Relaxed structures: NbTe2

A uniaxial stress strained NbTe2 along [1-100]. Positive strain is tensile. The atoms and the rest of the lattice relaxed, so that the only stress is the imposed one.

NbTe2 (P-6m2), relaxed in HSE06+D3(BJ):
{"group": "P-6m2", "cell": {"a": 3.584, "c": 25.848}, "sites": [["Nb", "1a", 0, 0, 0], ["Nb", "1d", "1/3", "2/3", 0.5], ["Nb", "2g", 0, 0, 0.247], ["Te", "2g", 0, 0, 0.4296], ["Te", "2h", "1/3", "2/3", 0.07], ["Te", "2i", "2/3", "1/3", 0.1774], ["Te", "2i", "2/3", "1/3", 0.3176]]}

NbTe2 (P-6m2), -1% uniaxial strain along [1-100], relaxed in r2SCAN+D3(BJ):
{"group": "Amm2", "cell": {"a": 27.203, "b": 3.697, "c": 6.324}, "sites": [["Nb", "2a", 0, 0, 0.9945], ["Nb", "2b", 0.5, 0, 0.338], ["Nb", "4c", 0.2478, 0, 0.0011], ["Te", "4c", 0.0668, 0, 0.3288], ["Te", "4c", 0.1814, 0, 0.6668], ["Te", "4c", 0.315, 0, 0.6668], ["Te", "4c", 0.4331, 0, 0.0036]]}

NbTe2 (P-6m2), -2% uniaxial strain along [1-100], relaxed in r2SCAN+D3(BJ):
{"group": "Amm2", "cell": {"a": 27.267, "b": 3.707, "c": 6.26}, "sites": [["Nb", "2a", 0, 0, 0.9891], ["Nb", "2b", 0.5, 0, 0.3426], ["Nb", "4c", 0.2478, 0, 0.0022], ["Te", "4c", 0.0668, 0, 0.3245], ["Te", "4c", 0.1814, 0, 0.6668], ["Te", "4c", 0.315, 0, 0.6668], ["Te", "4c", 0.433, 0, 0.0072]]}

NbTe2 (P-6m2), -2% uniaxial strain along [1-100], relaxed in rVV10:
{"group": "Amm2", "cell": {"a": 27.649, "b": 3.763, "c": 6.352}, "sites": [["Nb", "2a", 0, 0, 0.9892], ["Nb", "2b", 0.5, 0, 0.3423], ["Nb", "4c", 0.2481, 0, 0.0023], ["Te", "4c", 0.067, 0, 0.3247], ["Te", "4c", 0.1814, 0, 0.6668], ["Te", "4c", 0.3155, 0, 0.6669], ["Te", "4c", 0.4328, 0, 0.0069]]}

NbTe2 (P-6m2), -2% uniaxial strain along [1-100], relaxed in HSE06+D3(BJ):
{"group": "Amm2", "cell": {"a": 25.935, "b": 3.607, "c": 6.083}, "sites": [["Nb", "2a", 0, 0, 0.9915], ["Nb", "2b", 0.5, 0, 0.3416], ["Nb", "4c", 0.2468, 0, 0.0017], ["Te", "4c", 0.0701, 0, 0.3269], ["Te", "4c", 0.1771, 0, 0.6663], ["Te", "4c", 0.3175, 0, 0.666], ["Te", "4c", 0.4295, 0, 0.0058]]}

NbTe2 (P-6m2), -3% uniaxial strain along [1-100], relaxed in r2SCAN+D3(BJ):
{"group": "Amm2", "cell": {"a": 27.341, "b": 3.719, "c": 6.197}, "sites": [["Nb", "2a", 0, 0, 0.9832], ["Nb", "2b", 0.5, 0, 0.3475], ["Nb", "4c", 0.2479, 0, 0.0034], ["Te", "4c", 0.0668, 0, 0.3197], ["Te", "4c", 0.1814, 0, 0.6669], ["Te", "4c", 0.3151, 0, 0.667], ["Te", "4c", 0.433, 0, 0.011]]}

NbTe2 (P-6m2), -3% uniaxial strain along [1-100], relaxed in rVV10:
{"group": "Amm2", "cell": {"a": 27.721, "b": 3.776, "c": 6.287}, "sites": [["Nb", "2a", 0, 0, 0.9857], ["Nb", "2b", 0.5, 0, 0.3447], ["Nb", "4c", 0.2481, 0, 0.0036], ["Te", "4c", 0.067, 0, 0.3223], ["Te", "4c", 0.1814, 0, 0.6671], ["Te", "4c", 0.3155, 0, 0.667], ["Te", "4c", 0.4328, 0, 0.0081]]}

NbTe2 (P-6m2), -3% uniaxial strain along [1-100], relaxed in HSE06+D3(BJ):
{"group": "Amm2", "cell": {"a": 25.967, "b": 3.622, "c": 6.021}, "sites": [["Nb", "2a", 0, 0, 0.9867], ["Nb", "2b", 0.5, 0, 0.3456], ["Nb", "4c", 0.247, 0, 0.003], ["Te", "4c", 0.0701, 0, 0.3234], ["Te", "4c", 0.1772, 0, 0.6664], ["Te", "4c", 0.3178, 0, 0.6659], ["Te", "4c", 0.4294, 0, 0.0085]]}

NbTe2 (P-6m2), -3% uniaxial strain along [1-100], other dimensions held, relaxed in r2SCAN+D3(BJ):
{"group": "Amm2", "cell": {"a": 27.137, "b": 3.688, "c": 6.197}, "sites": [["Nb", "2a", 0, 0, 0.9875], ["Nb", "2b", 0.5, 0, 0.3438], ["Nb", "4c", 0.2478, 0, 0.0027], ["Te", "4c", 0.0674, 0, 0.3233], ["Te", "4c", 0.1808, 0, 0.6669], ["Te", "4c", 0.3156, 0, 0.6669], ["Te", "4c", 0.4324, 0, 0.0079]]}

NbTe2 (P-6m2), -3% uniaxial strain along [1-100], other dimensions held, relaxed in rVV10:
{"group": "Amm2", "cell": {"a": 27.497, "b": 3.742, "c": 6.287}, "sites": [["Nb", "2a", 0, 0, 0.9889], ["Nb", "2b", 0.5, 0, 0.3421], ["Nb", "4c", 0.2481, 0, 0.0029], ["Te", "4c", 0.0676, 0, 0.3248], ["Te", "4c", 0.1808, 0, 0.667], ["Te", "4c", 0.3161, 0, 0.6669], ["Te", "4c", 0.4322, 0, 0.0062]]}

NbTe2 (P-6m2), -3% uniaxial strain along [1-100], other dimensions held, relaxed in HSE06+D3(BJ):
{"group": "Amm2", "cell": {"a": 25.85, "b": 3.584, "c": 6.021}, "sites": [["Nb", "2a", 0, 0, 0.9898], ["Nb", "2b", 0.5, 0, 0.3428], ["Nb", "4c", 0.2471, 0, 0.0023], ["Te", "4c", 0.0705, 0, 0.3256], ["Te", "4c", 0.1769, 0, 0.6665], ["Te", "4c", 0.3183, 0, 0.6662], ["Te", "4c", 0.429, 0, 0.0065]]}
